Monoclinic Sc4AsN3 from first principles

This crystal was modelled from InN (P63mc) by replacing 25% of the N by As in an ordered pattern, then replacing In by Sc.

How was it computed?
We optimised the atoms and lattice with plane-wave r2SCAN in VASP, keeping the symmetry. We then ran the hybrid HSE03 (VASP) on the result. For comparison we relaxed it with PBEsol (VASP).

Computing times, on virtual CPUs of a shared Intel Xeon server
Method | k-points | One run
r2SCAN (VASP) | 10×7×10 | not given
r2SCAN (GPAW) | 10×7×10 | 1.9 h on 8 CPUs
PBEsol (VASP) | 10×7×10 | not given
LAK (VASP) | 10×7×10 | not given
HSE03 (VASP) | 6×4×6 | not given
One run is the wall time to compute the 8-atom cell from scratch, at fixed geometry with those k-points, plus any analysis of its bands, orbitals and charges, which differs between methods.

The cell's proportions changed by 45% as it relaxed. A machine-learned potential finds that this structure, once disturbed, distorts and gains at least 91 meV per atom.

Where are the atoms?
Monoclinic, Cm (No. 8), with a = 12.130 Å, b = 3.855 Å, c = 7.362 Å, β = 127.2°
As 2a (0.4532, 0, 0.790)
N 2a (0.9794, 0, 0.323), 2a (0.6808, 0, 0.322), 2a (0.2316, 0, 0.960)
Sc 2a (0.1969, 0, 0.448), 2a (0.7351, 0, 0.102), 2a (0.4543, 0, 0.152), 2a (0.0286, 0, 0.662)

What does the calculation predict?
Band gap (eV): r2SCAN gives 1.45, HSE03 gives 1.75, PBEsol gives 0.98
Formation energy (eV/atom): r2SCAN gives −1.645, PBEsol gives −1.487
Volume per atom (Å³): r2SCAN gives 17.15, PBEsol gives 16.68
Harmonic-mean electron mass (m_e): r2SCAN gives 0.884, PBEsol gives 0.833
Harmonic-mean hole mass (m_e): PBEsol gives 0.95

In r2SCAN the gap is indirect; the valence edge is mainly As p and Sc d; the conduction edge is mainly Sc d.

What is known of its stability?
At 0 K, PBEsol finds no imaginary vibration at the zone centre.